Hexagonal Zr3NbB8 from first principles

This crystal was modelled from ZrB2 (P6/mmm) by replacing 25% of the Zr by Nb in an ordered pattern.

Method
The DFT code relaxed the cell in PBE, with the DFT code's soft PAW datasets, plane waves to 420 eV, Gaussian smearing of 0.1 eV. A copy was also relaxed with the machine-learned potential PET-MAD-S 1.6.

Computing times, on virtual CPUs of a shared Intel Xeon (Granite Rapids) server
Method | k-points | One run
PBE | 9×6×6 | 28 s on 1 CPU
PET-MAD-S 1.6 | n/a | under 1 s on 1 CPU
One run is the wall time to compute the 12-atom cell from scratch, at fixed geometry with those k-points, plus any analysis of its bands, orbitals and charges, which differs between methods.

The density of states is a broadened average over interpolated bands, and can be 20% or more from the value at the Fermi level itself.

Structure
{"space_group": "P6/mmm (No. 191)", "abc_angstrom": [6.304, 6.304, 3.49], "angles": [90, 90, 120], "sites": [["B", "6m", 0.1652, 0.3304, 0.5], ["B", "2d", 0.3333, 0.6667, 0.5], ["Nb", "1a", 0, 0, 0], ["Zr", "3f", 0, 0.5, 0]]}

Properties
Property | Method and value
Formation energy (eV/atom) | PBE gives −0.949, PET-MAD-S 1.6 gives −1.008
Volume per atom (Å³) | PBE gives 10.01, PET-MAD-S 1.6 gives 10.02
Bulk modulus (GPa) | PBE gives 250, PET-MAD-S 1.6 gives 192
Density of states within 0.4 eV of E_F (states/eV per atom) | PBE gives 0.19
Shear modulus (GPa) | PBE gives 222, PET-MAD-S 1.6 gives 190
Debye temperature from elasticity (K) | PBE gives 904, PET-MAD-S 1.6 gives 835

It has no band gap in PBE, and the states at the Fermi level are mainly Zr d, Nb d and B p.

Stability
At 0 K, PBE finds no imaginary vibration at the zone centre.